Relaxed structures from a DFT study of interstitial P in GaAs (F-43m)

They can include metastable forms and reference structures, such as a clean host or a free molecule. Learned potentials proposed many of the starting structures, and made any amorphous part.

A periodic cell (As27Ga27P, charge -1), relaxed in r2SCAN:
55
Lattice="-8.502 0 8.502 0 8.502 8.502 -8.502 8.502 0" pbc="T T T"
Ga -2.796 2.77 0.052
Ga -8.546 5.699 2.847
Ga -2.896 5.694 2.816
Ga -5.744 8.511 2.781
Ga -5.684 2.85 2.86
Ga -11.362 8.488 2.877
Ga -8.518 11.376 2.896
As -4.272 4.276 4.277
As -7.127 7.109 4.261
As -9.94 9.951 4.264
Ga -5.734 0.248 5.749
Ga -2.783 2.909 5.681
Ga -0.14 5.634 5.674
Ga -5.725 5.674 5.682
Ga -8.544 8.529 5.689
Ga -2.922 8.517 5.655
Ga -5.684 11.344 5.686
As -7.132 4.253 7.105
As -9.95 7.097 7.106
As -4.32 7.109 7.104
As -7.127 9.944 7.114
As -12.673 10.055 7.095
As -9.979 12.808 7.168
P -15.12 8.185 7.853
Ga -5.703 2.844 8.533
Ga -8.545 5.673 8.531
Ga -11.395 8.506 8.497
Ga -5.724 8.528 8.543
Ga -8.555 11.346 8.535
Ga -5.63 13.951 8.512
Ga -2.925 5.705 8.554
Ga -0.176 8.619 8.551
As -12.827 7.053 9.878
As -9.984 9.923 9.938
As -9.972 15.615 9.936
As -9.945 4.254 9.96
As -7.133 7.097 9.96
As -4.269 9.919 9.955
As -15.667 10.016 9.985
As -7.138 12.741 9.972
As -12.83 12.802 9.971
Ga -11.396 11.359 11.346
Ga -8.563 8.515 11.357
Ga -14.215 14.219 11.434
As -12.826 9.915 12.724
As -7.161 9.977 12.742
As -9.984 7.101 12.77
As -15.64 12.742 12.779
As -9.985 12.796 12.755
As -12.808 15.694 12.828
Ga -8.573 11.373 14.174
Ga -11.4 14.192 14.196
As -15.048 14.801 14.975
As -9.993 9.924 15.557
As -12.639 12.613 15.625

A periodic cell (As27Ga27P, charge -1), relaxed in r2SCAN:
55
Lattice="-8.502 0 8.502 0 8.502 8.502 -8.502 8.502 0" pbc="T T T"
Ga -8.537 8.505 0.066
Ga -2.882 5.664 2.808
Ga -5.708 8.483 2.825
As -9.4 9.062 3.517
As -4.311 4.231 4.197
As -6.973 6.945 4.269
P -9.455 10.901 5.025
Ga -8.481 8.344 5.628
Ga -5.694 11.302 5.639
Ga -3.006 2.905 5.684
Ga -5.632 5.583 5.683
Ga -2.857 8.471 5.668
Ga -8.521 14.133 5.665
As -7.113 9.854 7.034
As -7.091 4.219 7.096
As -4.258 7.047 7.092
As -9.953 7.061 7.087
As -12.799 9.903 7.069
As -9.978 12.792 7.111
Ga -8.545 11.31 8.426
Ga -8.512 5.652 8.496
Ga -11.363 8.498 8.483
Ga -5.7 8.483 8.457
Ga -14.18 11.284 8.508
Ga -2.876 11.312 8.498
Ga -11.338 14.153 8.518
Ga -5.709 14.156 8.483
As -9.969 4.253 9.895
As -12.794 7.086 9.892
As -7.088 7.069 9.91
As -9.938 9.907 9.896
As -4.317 9.909 9.904
As -15.614 9.976 9.948
As -12.761 12.741 9.899
As -7.139 12.723 9.872
As -9.971 15.527 9.903
Ga -3.011 8.415 11.288
Ga -8.538 8.47 11.316
Ga -11.354 11.327 11.324
Ga -5.744 11.322 11.305
Ga -14.126 14.182 11.318
Ga -8.504 14.159 11.33
Ga -8.558 2.975 11.4
As -9.945 7.05 12.743
As -12.759 9.892 12.738
As -7.144 9.907 12.744
As -15.511 12.819 12.732
As -9.943 12.745 12.751
As -12.819 15.587 12.8
Ga -5.751 8.497 14.188
Ga -8.543 11.329 14.185
Ga -11.369 14.151 14.168
As -9.95 9.896 15.601
As -12.791 12.725 15.579
As -15.65 15.591 15.605

A periodic cell (As27Ga27P, charge -1), relaxed in r2SCAN:
55
Lattice="-8.502 0 8.502 0 8.502 8.502 -8.502 8.502 0" pbc="T T T"
Ga -0.057 2.848 2.83
Ga -2.883 5.711 2.844
Ga -5.716 8.527 2.827
Ga -5.927 3.224 3.13
As -9.997 9.942 4.225
As -4.183 4.257 4.317
As -7.127 7.093 4.251
Ga -5.764 0.121 5.648
Ga -5.723 5.599 5.609
Ga -8.572 8.517 5.638
Ga -2.892 8.457 5.655
Ga -11.243 11.406 5.788
Ga -8.602 14.076 5.775
As -4.195 6.85 6.966
As -7.02 9.83 7.005
As -7.161 4.24 7.07
As -9.977 7.094 7.059
As -12.767 9.96 7.082
As -9.689 12.529 7.299
Ga -5.667 8.207 8.221
Ga -11.236 14.023 8.43
Ga -5.706 2.854 8.493
Ga -8.571 5.644 8.487
Ga -14.235 5.808 8.49
Ga -0.065 8.514 8.502
Ga -11.315 8.566 8.496
Ga -7.696 10.748 9.164
As -4.023 9.624 9.389
As -9.999 4.269 9.919
As -7.153 7.042 9.863
As -12.759 7.151 9.912
As -15.642 9.94 9.907
As -12.763 12.756 9.899
As -9.98 15.575 9.887
As -9.869 9.903 9.974
As -7.155 12.983 9.959
P -5.925 9.774 10.608
Ga -2.867 8.528 11.24
Ga -5.718 5.671 11.291
Ga -11.334 11.356 11.321
Ga -8.55 8.446 11.409
Ga -8.629 14.257 11.355
As -12.763 9.927 12.73
As -15.651 12.788 12.742
As -12.877 15.711 12.67
As -9.938 7.028 12.813
As -10.019 12.821 12.781
As -7.348 10.019 12.915
Ga -14.207 11.35 14.108
Ga -11.475 14.294 14.095
Ga -8.734 11.361 14.294
As -12.88 12.866 15.525
As -15.663 15.647 15.539
As -10.079 9.916 15.649
Ga -11.429 11.504 16.913

A periodic cell (As27Ga27P, charge +1), relaxed in r2SCAN:
55
Lattice="-8.502 0 8.502 0 8.502 8.502 -8.502 8.502 0" pbc="T T T"
Ga -0.074 0.068 0.05
Ga -5.647 5.637 0.046
Ga -2.793 0.063 2.768
Ga -5.652 2.839 2.84
Ga -0.066 2.813 2.774
Ga -2.853 5.647 2.835
Ga -8.477 5.663 2.864
Ga -5.664 8.482 2.855
As -4.238 4.232 4.271
As -7.062 7.071 4.278
As -9.901 9.908 4.268
Ga -5.625 0.196 5.719
Ga -8.501 2.84 5.688
Ga -11.294 5.634 5.695
Ga -5.655 5.642 5.685
Ga -0.184 5.633 5.721
Ga -8.487 8.481 5.677
Ga -2.857 8.486 5.682
Ga -11.317 11.333 5.675
Ga -5.644 11.278 5.698
As -7.069 4.231 7.101
As -9.907 7.082 7.095
As -4.24 7.057 7.098
As -7.084 9.896 7.099
As -12.661 9.947 7.178
As -9.933 12.673 7.184
Ga -8.504 5.645 8.488
Ga -5.657 8.484 8.483
Ga -14.164 11.333 8.523
Ga -11.319 14.171 8.521
Ga -11.274 8.472 8.568
Ga -8.461 11.278 8.57
As -9.954 4.258 9.888
As -12.749 7.085 9.935
As -7.074 7.065 9.876
As -15.572 9.911 9.942
As -4.27 9.929 9.896
As -12.654 12.673 9.909
As -7.078 12.747 9.949
As -9.896 15.579 9.948
As -9.836 9.846 10.005
Ga -5.618 5.625 11.16
Ga -8.411 8.401 11.426
Ga -11.27 11.275 11.38
As -9.966 7.072 12.762
As -12.744 9.898 12.76
As -7.083 9.962 12.761
As -15.57 12.668 12.777
As -9.894 12.746 12.765
As -12.667 15.562 12.759
P -14.844 14.857 13.504
As -9.948 9.931 15.573
As -12.776 12.765 15.57
As -15.59 15.565 15.681
Ga -11.376 11.346 16.97

A periodic cell (As27Ga27P, charge +1), relaxed in r2SCAN:
55
Lattice="-8.502 0 8.502 0 8.502 8.502 -8.502 8.502 0" pbc="T T T"
Ga -0.053 2.827 2.786
Ga -2.841 5.654 2.833
Ga -5.715 8.501 2.85
As -4.309 4.26 4.212
As -7.148 7.065 4.226
As -9.94 9.918 4.219
Ga -5.6 0.15 5.588
Ga -2.884 2.796 5.587
Ga -5.743 5.649 5.646
Ga -8.565 8.472 5.637
Ga -2.846 8.442 5.708
Ga -5.679 11.308 5.697
As -7.144 4.241 7.071
As -4.318 7.035 7.08
As -9.973 7.083 7.072
As -7.14 9.872 7.055
As -12.772 9.965 7.087
P -10.471 12.344 7.471
As -8.654 13.616 7.678
Ga -5.748 2.826 8.497
Ga -14.136 5.735 8.475
Ga -8.556 5.661 8.48
Ga -11.392 8.497 8.478
Ga -5.721 8.473 8.492
Ga -0.057 8.518 8.484
Ga -2.878 11.329 8.481
Ga -3.078 5.607 8.627
Ga -8.566 11.106 8.568
As -9.964 4.244 9.896
As -7.148 7.071 9.91
As -15.636 9.893 9.918
As -4.286 9.893 9.879
As -7.126 12.783 9.875
As -10.002 15.563 9.867
As -12.758 7.108 9.954
As -10.02 9.838 10.015
As -12.911 12.711 10.017
Ga -5.729 5.695 11.343
Ga -2.867 8.491 11.312
Ga -5.69 11.294 11.28
Ga -8.589 14.178 11.314
Ga -8.547 8.441 11.37
Ga -11.422 11.326 11.387
As -7.143 9.94 12.706
As -15.528 12.662 12.67
As -9.98 12.758 12.744
As -12.792 15.613 12.732
As -9.915 6.999 12.821
As -12.777 9.858 12.801
Ga -16.597 14.313 13.952
Ga -8.553 11.343 14.143
Ga -11.391 14.185 14.148
As -9.959 9.923 15.567
As -12.786 12.761 15.576
As -15.446 15.809 15.568

A periodic cell (As27Ga27P, atomic moments summing to 0.5 μB), relaxed in r2SCAN:
55
Lattice="-8.502 0 8.502 0 8.502 8.502 -8.502 8.502 0" pbc="T T T"
Ga -0.034 2.803 2.836
Ga -2.868 5.621 2.832
Ga -5.685 8.48 2.82
As -4.288 4.192 4.231
As -7.109 7.057 4.222
As -9.955 9.887 4.245
Ga -5.693 5.632 5.614
Ga -8.521 8.474 5.637
Ga -2.866 2.8 5.667
Ga -2.869 8.485 5.685
Ga -5.673 11.285 5.683
Ga -8.539 14.12 5.695
As -4.227 7.01 7.011
As -7.111 9.896 7.047
As -7.075 4.238 7.075
As -9.928 7.08 7.078
As -12.785 9.879 7.08
As -9.95 12.694 7.109
Ga -5.462 8.617 8.233
Ga -8.557 5.591 8.435
Ga -11.278 2.873 8.466
Ga -11.367 8.467 8.501
Ga -0.028 8.478 8.493
Ga -14.196 11.297 8.497
Ga -8.508 11.285 8.511
Ga -11.359 14.139 8.512
Ga -5.686 14.134 8.488
As -9.948 4.215 9.913
As -12.778 7.048 9.916
As -15.615 9.893 9.915
As -9.935 9.866 9.919
As -4.145 10.012 9.858
As -12.794 12.725 9.916
As -7.103 12.718 9.909
As -9.944 15.56 9.911
P -7.762 6.425 10.421
As -6.143 8.03 10.363
Ga -2.868 8.488 11.308
Ga -11.353 11.309 11.339
Ga -5.687 11.276 11.296
Ga -8.532 14.13 11.322
Ga -14.205 14.037 11.419
Ga -8.652 8.45 11.453
As -10.025 7.031 12.838
As -12.77 9.889 12.753
As -7.13 9.896 12.762
As -15.619 12.647 12.836
As -9.935 12.723 12.758
As -12.761 15.546 12.765
Ga -5.707 8.463 14.163
Ga -8.51 11.319 14.187
Ga -11.342 14.143 14.174
As -9.931 9.904 15.578
As -12.761 12.729 15.574
As -15.617 15.552 15.59

A periodic cell (As27Ga27P, atomic moments summing to 0.5 μB), relaxed in r2SCAN:
55
Lattice="-8.502 0 8.502 0 8.502 8.502 -8.502 8.502 0" pbc="T T T"
Ga -11.33 8.526 2.883
As -4.242 4.258 4.218
As -7.071 7.068 4.24
As -9.861 9.919 4.23
Ga -2.877 2.747 5.544
Ga -14.097 8.535 5.636
Ga -11.315 5.658 5.655
Ga -5.657 5.65 5.659
Ga -8.481 8.485 5.663
As -7.062 4.228 7.073
As -9.895 7.072 7.075
As -4.238 7.074 7.068
As -12.746 9.886 7.059
As -7.055 9.899 7.076
P -9.213 13.91 7.431
As -10.5 12.071 7.592
Ga -8.473 5.655 8.484
Ga -11.32 8.485 8.492
Ga -5.643 8.484 8.506
Ga -14.14 11.314 8.487
Ga -2.913 5.761 8.634
Ga -8.444 11.173 8.61
As -9.901 4.233 9.886
As -12.755 7.066 9.888
As -7.055 7.056 9.919
As -15.569 9.886 9.881
As -4.231 9.914 9.917
As -7.087 12.758 9.889
As -9.895 9.811 10.006
As -12.79 12.747 9.974
As -9.923 15.643 9.986
Ga -8.479 2.809 11.274
Ga -11.326 5.652 11.286
Ga -14.16 8.485 11.318
Ga -8.457 8.453 11.348
Ga -11.318 11.314 11.338
Ga -5.667 11.343 11.3
Ga -8.509 14.161 11.329
Ga -14.168 14.146 11.363
As -9.914 7.079 12.686
As -12.737 9.887 12.745
As -7.053 9.914 12.729
As -15.544 12.688 12.703
As -9.899 12.733 12.752
As -12.735 15.579 12.752
Ga -8.316 5.778 13.921
Ga -11.304 8.472 14.152
Ga -14.133 11.315 14.168
Ga -8.477 11.309 14.155
As -15.48 15.664 15.509
As -9.899 9.887 15.569
As -12.733 12.741 15.573
Ga -14.173 14.176 16.947
Ga -11.319 11.309 16.98
Ga -16.985 16.95 16.965

A periodic cell (As27Ga27P, atomic moments summing to 0.5 μB), relaxed in r2SCAN:
55
Lattice="-8.502 0 8.502 0 8.502 8.502 -8.502 8.502 0" pbc="T T T"
Ga -5.762 5.738 0.034
Ga -8.471 5.737 2.744
Ga -2.83 0.066 2.796
Ga -2.851 5.667 2.817
Ga -5.7 8.458 2.806
As -4.268 4.257 4.236
As -7.11 7.082 4.242
As -9.924 9.941 4.244
Ga -11.436 6.075 5.563
Ga -8.523 8.51 5.649
Ga -2.864 8.502 5.64
Ga -5.707 0.067 5.676
Ga -2.845 2.856 5.659
Ga -5.687 5.667 5.654
Ga -5.722 11.282 5.654
As -7.084 4.231 7.071
As -9.915 7.114 7.089
As -4.271 7.085 7.069
As -12.759 9.941 7.083
As -7.134 9.883 7.086
As -9.927 12.769 7.078
Ga -8.531 5.618 8.474
Ga -2.851 5.681 8.488
Ga -11.354 8.51 8.485
Ga -5.701 8.477 8.493
Ga -14.174 11.342 8.518
Ga -8.521 11.333 8.487
Ga -2.859 11.284 8.562
As -9.935 4.233 9.92
As -7.112 7.041 9.894
As -12.763 7.083 9.896
As -15.604 9.91 9.904
As -9.92 9.886 9.878
As -4.292 9.891 9.921
As -12.743 12.758 9.921
As -7.1 12.762 9.907
As -9.944 15.624 9.888
Ga -8.512 8.477 11.306
Ga -16.991 11.343 11.332
Ga -11.356 11.284 11.291
Ga -5.679 11.339 11.325
Ga -14.173 14.153 11.335
As -9.67 12.595 12.551
As -12.87 15.769 12.641
As -9.937 7.085 12.736
As -12.808 9.858 12.704
As -7.08 9.891 12.714
As -15.589 12.758 12.765
P -11.694 12.42 13.816
Ga -8.441 11.282 14.146
Ga -8.517 5.681 14.155
As -9.961 9.954 15.545
As -15.62 15.626 15.565
As -12.963 12.593 15.838
Ga -8.554 8.547 16.955

A periodic cell (As27Ga27P, charge +1), relaxed in r2SCAN:
55
Lattice="-8.502 0 8.502 0 8.502 8.502 -8.502 8.502 0" pbc="T T T"
Ga -2.789 2.788 0.06
Ga -5.637 3.023 2.743
Ga -8.497 5.737 2.831
Ga -8.512 11.276 2.834
Ga -11.361 8.516 2.889
As -4.228 4.317 4.261
As -7.075 7.122 4.26
As -9.934 9.913 4.292
Ga -5.777 0.855 5.536
Ga -2.823 2.893 5.662
Ga -8.597 3.036 5.712
Ga -5.651 5.726 5.676
Ga -8.496 8.511 5.692
Ga -5.654 11.31 5.68
Ga -8.565 14.032 5.67
Ga -11.276 5.594 5.787
As -7.069 4.325 7.109
As -9.893 7.086 7.124
As -4.233 7.121 7.1
As -7.074 9.915 7.11
As -12.691 10.025 7.146
As -9.955 12.725 7.138
Ga -8.462 0.035 8.482
Ga -5.68 2.888 8.512
Ga -14.056 5.605 8.548
Ga -2.829 5.7 8.509
Ga -11.317 8.484 8.521
Ga -5.65 8.516 8.525
Ga -8.495 11.322 8.517
Ga -8.475 5.698 8.568
As -9.894 4.248 9.949
As -12.716 7.084 9.941
As -15.553 9.919 9.914
As -9.889 9.903 9.945
As -12.696 12.716 9.88
As -7.12 12.832 9.873
As -9.917 15.648 9.919
As -7.025 7.091 9.97
As -4.266 9.933 9.973
Ga -14.146 8.509 11.34
Ga -11.315 11.317 11.343
Ga -14.165 14.019 11.27
Ga -11.275 5.695 11.361
Ga -8.438 8.496 11.398
As -7.3 10.352 12.556
As -15.595 12.67 12.75
As -9.956 12.834 12.715
As -12.662 15.307 12.742
As -9.871 7.094 12.806
As -12.728 9.915 12.762
P -14.772 15.73 13.55
Ga -11.311 8.517 14.186
As -9.882 9.944 15.579
As -12.71 12.671 15.634
As -15.605 15.336 15.671

A periodic cell (As27Ga27P, charge +1), relaxed in HSE06:
55
Lattice="-8.502 0 8.502 0 8.502 8.502 -8.502 8.502 0" pbc="T T T"
P -7.36 7.725 0.57
Ga -8.483 5.776 2.738
Ga -0.069 2.771 2.789
Ga -5.704 2.909 2.813
As -4.245 4.282 4.234
As -7.085 7.135 4.215
As -9.964 9.905 4.246
Ga -5.58 0.139 5.621
Ga -8.469 2.89 5.624
Ga -11.308 5.674 5.636
Ga -5.697 5.685 5.619
Ga -2.89 8.486 5.645
Ga -5.692 11.334 5.645
Ga -2.794 2.91 5.654
Ga -8.508 8.515 5.651
As -7.083 4.274 7.069
As -9.908 7.09 7.06
As -4.317 7.1 7.068
As -7.11 9.941 7.065
As -12.662 9.963 7.077
As -9.916 12.822 7.119
Ga -5.644 2.838 8.418
Ga -13.98 5.575 8.48
Ga -3.003 5.604 8.48
Ga -8.507 5.677 8.485
Ga -11.282 8.51 8.498
Ga -5.72 8.52 8.495
Ga -8.496 11.364 8.492
Ga -2.885 11.355 8.516
Ga -0.879 8.486 8.6
As -9.916 4.243 9.891
As -12.669 7.083 9.915
As -7.114 7.096 9.915
As -15.433 9.892 9.907
As -9.9 9.954 9.913
As -4.326 9.958 9.912
As -12.832 12.699 9.938
As -7.078 12.816 9.858
As -10.353 15.476 10.14
Ga -11.284 5.668 11.347
Ga -5.738 5.652 11.323
Ga -8.504 8.529 11.331
Ga -11.309 11.367 11.33
Ga -14.043 8.499 11.39
Ga -3.068 8.564 11.465
As -7.083 9.959 12.729
As -15.644 12.718 12.731
As -9.886 12.803 12.706
As -9.899 7.117 12.772
As -12.718 9.969 12.761
As -12.854 15.547 12.802
Ga -8.49 5.713 14.197
As -10.037 10.034 15.489
As -12.689 12.694 15.51
As -15.26 15.532 15.472

A periodic cell (As27Ga27P, charge -1), relaxed in HSE06:
55
Lattice="-8.502 0 8.502 0 8.502 8.502 -8.502 8.502 0" pbc="T T T"
Ga -8.489 11.302 2.835
As -4.226 4.211 4.227
As -7.076 7.057 4.211
As -9.922 9.875 4.215
Ga -5.603 0.164 5.612
Ga -8.492 2.888 5.63
Ga -5.627 5.667 5.626
Ga -8.487 8.484 5.635
Ga -11.314 11.29 5.652
As -9.911 7.06 7.047
As -9.898 12.681 7.003
As -7.063 4.278 7.062
As -4.213 7.058 7.076
As -7.061 9.881 7.062
As -12.723 9.952 7.104
As -7.929 15.128 7.936
Ga -5.633 2.891 8.494
Ga -8.495 5.672 8.496
Ga -11.308 8.484 8.476
Ga -5.635 8.485 8.489
Ga -8.473 11.323 8.474
Ga -2.826 11.3 8.498
Ga -11.26 14.13 8.455
Ga -8.568 0.248 8.557
As -9.895 4.218 9.902
As -12.731 7.078 9.886
As -7.047 7.06 9.914
As -9.89 9.904 9.894
As -4.209 9.87 9.927
As -15.527 9.978 9.928
As -6.992 12.68 9.887
As -12.709 12.773 9.909
As -9.91 15.575 9.913
Ga -11.315 5.635 11.313
Ga -14.157 8.475 11.305
Ga -8.476 8.485 11.313
Ga -11.313 11.316 11.309
Ga -5.648 11.288 11.312
Ga -8.447 14.125 11.251
Ga -11.318 16.913 11.328
Ga -14.16 14.131 11.359
As -9.888 7.076 12.732
As -12.726 9.889 12.723
As -7.098 9.947 12.728
As -15.599 12.68 12.728
As -9.903 12.769 12.7
As -12.729 15.567 12.734
Ga -14.144 11.303 14.147
Ga -16.941 14.198 14.145
Ga -11.311 8.476 14.152
Ga -11.348 14.126 14.154
P -14.694 15.108 14.697
As -9.934 9.98 15.524
As -12.705 12.668 15.596
Ga -14.123 14.195 16.921

A periodic cell (As27Ga27P, net moment 1 μB), relaxed in HSE06:
55
Lattice="-8.502 0 8.502 0 8.502 8.502 -8.502 8.502 0" pbc="T T T"
Ga -8.494 11.304 2.819
As -4.228 4.226 4.226
As -7.065 7.068 4.217
As -9.915 9.89 4.218
Ga -5.568 0.15 5.588
Ga -8.482 2.869 5.635
Ga -5.634 5.664 5.632
Ga -8.487 8.487 5.632
Ga -11.318 11.3 5.639
As -9.919 12.698 7.028
As -7.058 4.262 7.057
As -9.898 7.07 7.057
As -4.22 7.068 7.065
As -12.717 9.948 7.099
As -7.062 9.88 7.06
As -7.937 15.137 7.919
Ga -5.635 2.879 8.486
Ga -14.052 5.591 8.47
Ga -8.484 5.662 8.482
Ga -11.301 8.491 8.473
Ga -5.635 8.487 8.485
Ga -8.467 11.324 8.462
Ga -2.808 11.303 8.498
Ga -11.29 14.158 8.471
Ga -8.617 0.254 8.631
As -9.891 4.229 9.897
As -12.724 7.079 9.885
As -7.057 7.068 9.897
As -9.879 9.906 9.888
As -4.217 9.891 9.912
As -15.517 9.971 9.934
As -7.03 12.71 9.903
As -12.709 12.76 9.907
As -9.957 15.599 9.951
Ga -11.311 5.637 11.313
Ga -14.147 8.477 11.313
Ga -8.467 8.487 11.307
Ga -11.306 11.313 11.305
Ga -5.64 11.307 11.308
Ga -14.149 14.153 11.322
Ga -8.473 14.162 11.283
Ga -11.348 16.957 11.348
As -9.882 7.076 12.728
As -12.718 9.893 12.724
As -7.088 9.942 12.722
As -15.56 12.672 12.688
As -9.898 12.754 12.705
As -12.729 15.569 12.73
Ga -14.145 11.294 14.147
Ga -16.989 14.082 14.069
Ga -11.314 14.15 14.142
Ga -11.309 8.475 14.151
P -14.79 15.121 14.802
As -9.926 9.963 15.525
As -12.671 12.665 15.557

A periodic cell (As27Ga27P, charge -3), relaxed in HSE06:
55
Lattice="-8.502 0 8.502 0 8.502 8.502 -8.502 8.502 0" pbc="T T T"
Ga -8.507 11.295 2.869
As -4.221 4.208 4.225
As -7.091 7.012 4.186
As -9.933 9.827 4.202
Ga -5.641 5.647 5.641
Ga -8.488 8.447 5.63
Ga -11.262 11.295 5.638
Ga -6.214 0.486 6.222
As -9.933 7.019 7.033
As -9.863 12.705 6.999
As -7.061 4.212 7.059
As -4.185 7.01 7.095
As -7.063 9.852 7.069
As -12.683 9.973 7.069
Ga -7.901 0.561 7.914
As -8.096 15.228 8.08
Ga -8.478 5.648 8.476
Ga -5.627 8.446 8.494
Ga -11.332 8.474 8.457
Ga -8.477 11.317 8.481
Ga -2.861 11.29 8.511
Ga -14.089 11.352 8.534
Ga -11.232 14.084 8.525
As -9.899 4.214 9.902
As -12.763 7.048 9.85
As -7.033 7.016 9.934
As -4.196 9.823 9.942
As -9.886 9.862 9.89
As -12.705 12.74 9.916
As -6.994 12.7 9.872
As -9.863 15.573 9.862
As -15.546 9.993 9.962
Ga -8.523 14.084 11.232
Ga -11.319 5.648 11.308
Ga -14.168 8.46 11.286
Ga -8.459 8.468 11.334
Ga -11.312 11.278 11.309
Ga -5.634 11.288 11.27
Ga -11.334 16.789 11.349
Ga -14.101 14.086 11.381
As -12.724 9.849 12.731
As -7.074 9.967 12.688
As -9.919 12.738 12.703
As -9.86 7.043 12.758
As -15.601 12.687 12.752
As -12.828 15.562 12.825
Ga -14.139 11.289 14.149
Ga -8.541 11.35 14.087
Ga -11.379 14.088 14.098
Ga -11.283 8.457 14.173
Ga -16.8 14.306 14.255
P -14.543 15.234 14.53
As -9.955 9.983 15.555
As -12.738 12.685 15.608
Ga -14.265 14.302 16.793

A periodic cell (As27Ga27P, charge -2, net moment 1 μB), relaxed in HSE06:
55
Lattice="-8.502 0 8.502 0 8.502 8.502 -8.502 8.502 0" pbc="T T T"
Ga -8.53 11.286 2.856
As -4.236 4.215 4.234
As -7.094 7.037 4.188
As -9.955 9.831 4.205
Ga -5.643 5.673 5.638
Ga -8.495 8.466 5.63
Ga -11.309 11.282 5.636
Ga -5.636 11.273 5.646
Ga -6.187 0.39 6.189
As -9.934 7.037 7.034
As -9.887 12.684 6.995
As -7.066 4.252 7.064
As -4.192 7.033 7.094
As -7.065 9.856 7.07
As -12.731 9.973 7.107
As -8.018 15.131 8.021
Ga -8.049 0.47 8.059
Ga -8.485 5.676 8.486
Ga -11.333 8.474 8.466
Ga -5.629 8.465 8.501
Ga -8.478 11.314 8.479
Ga -2.849 11.282 8.54
Ga -14.087 11.418 8.538
Ga -11.215 14.126 8.5
As -9.836 15.631 9.831
As -9.895 4.222 9.902
As -12.751 7.045 9.86
As -7.034 7.036 9.939
As -9.887 9.867 9.891
As -6.992 12.686 9.879
As -12.674 12.775 9.918
As -4.202 9.828 9.962
As -15.515 10.016 9.955
Ga -8.498 14.125 11.209
Ga -11.32 5.635 11.315
Ga -14.159 8.458 11.288
Ga -8.471 8.47 11.339
Ga -11.304 11.287 11.304
Ga -5.639 11.281 11.307
Ga -11.335 16.787 11.346
Ga -14.103 14.103 11.367
As -12.715 9.857 12.72
As -7.114 9.972 12.735
As -15.58 12.656 12.718
As -9.913 12.772 12.672
As -9.867 7.038 12.755
As -12.823 15.56 12.826
Ga -8.547 11.41 14.094
Ga -11.359 14.101 14.099
Ga -11.289 8.455 14.163
Ga -16.827 14.228 14.185
P -14.542 15.163 14.531
As -9.955 10.003 15.532
As -12.698 12.652 15.586
Ga -14.17 14.239 16.804

A periodic cell (As27Ga27P, charge +1), relaxed in DD-RSH-CAM:
55
Lattice="-8.502 0 8.502 0 8.502 8.502 -8.502 8.502 0" pbc="T T T"
P -7.359 7.709 0.583
Ga -8.479 5.776 2.737
Ga -0.068 2.765 2.784
Ga -5.705 2.911 2.812
As -4.244 4.281 4.234
As -7.085 7.138 4.214
As -9.964 9.904 4.245
Ga -5.581 0.146 5.625
Ga -8.465 2.894 5.621
Ga -11.306 5.675 5.634
Ga -5.697 5.686 5.617
Ga -2.889 8.489 5.645
Ga -5.696 11.335 5.643
Ga -2.788 2.914 5.654
Ga -8.508 8.515 5.651
As -7.082 4.277 7.07
As -9.909 7.09 7.06
As -4.317 7.1 7.067
As -7.111 9.941 7.065
As -12.655 9.967 7.078
As -9.912 12.828 7.121
Ga -5.649 2.833 8.415
Ga -13.976 5.574 8.48
Ga -3.006 5.601 8.481
Ga -8.507 5.678 8.485
Ga -11.28 8.509 8.5
Ga -5.72 8.52 8.495
Ga -8.496 11.364 8.491
Ga -2.881 11.353 8.515
Ga -0.882 8.483 8.604
As -9.915 4.243 9.89
As -12.667 7.082 9.916
As -7.115 7.096 9.915
As -15.444 9.884 9.898
As -9.9 9.955 9.913
As -4.326 9.96 9.911
As -12.837 12.694 9.939
As -7.078 12.817 9.854
As -10.359 15.469 10.151
Ga -5.741 5.65 11.323
Ga -11.28 5.667 11.349
Ga -8.505 8.528 11.331
Ga -11.306 11.369 11.33
Ga -14.044 8.499 11.386
Ga -3.075 8.566 11.471
As -7.085 9.96 12.727
As -15.651 12.717 12.729
As -9.881 12.807 12.703
As -9.898 7.118 12.775
As -12.718 9.972 12.759
As -12.863 15.542 12.807
Ga -8.486 5.719 14.201
As -10.028 10.037 15.484
As -12.687 12.691 15.505
As -15.261 15.539 15.478

A periodic cell (As27Ga27P, charge -1), relaxed in DD-RSH-CAM:
55
Lattice="-8.502 0 8.502 0 8.502 8.502 -8.502 8.502 0" pbc="T T T"
Ga -8.492 11.3 2.834
As -4.226 4.212 4.226
As -7.078 7.056 4.211
As -9.924 9.873 4.214
Ga -5.608 0.168 5.617
Ga -8.494 2.895 5.628
Ga -5.627 5.667 5.625
Ga -8.487 8.484 5.635
Ga -11.317 11.287 5.65
As -9.911 7.059 7.045
As -9.897 12.68 6.998
As -7.063 4.281 7.062
As -4.213 7.057 7.078
As -7.062 9.881 7.062
As -12.724 9.952 7.112
As -7.929 15.126 7.936
Ga -5.631 2.898 8.496
Ga -8.495 5.673 8.496
Ga -11.307 8.483 8.477
Ga -5.635 8.485 8.489
Ga -8.472 11.325 8.473
Ga -2.824 11.297 8.502
Ga -11.255 14.129 8.453
Ga -8.567 0.256 8.556
As -9.894 4.22 9.902
As -12.73 7.077 9.887
As -7.045 7.06 9.915
As -9.889 9.906 9.893
As -4.208 9.868 9.929
As -15.52 9.981 9.929
As -6.986 12.678 9.886
As -12.705 12.779 9.912
As -9.906 15.575 9.909
Ga -8.443 14.124 11.246
Ga -11.315 5.636 11.313
Ga -14.156 8.472 11.307
Ga -8.477 8.484 11.312
Ga -11.313 11.315 11.309
Ga -5.647 11.285 11.315
Ga -11.319 16.91 11.329
Ga -14.162 14.13 11.362
As -9.889 7.075 12.731
As -12.728 9.89 12.724
As -7.105 9.948 12.729
As -15.602 12.678 12.729
As -9.905 12.775 12.696
As -12.734 15.567 12.739
Ga -14.145 11.304 14.148
Ga -16.942 14.197 14.145
Ga -11.313 8.473 14.151
Ga -11.35 14.125 14.156
P -14.692 15.101 14.695
As -9.936 9.983 15.516
As -12.705 12.666 15.599
Ga -14.122 14.193 16.922
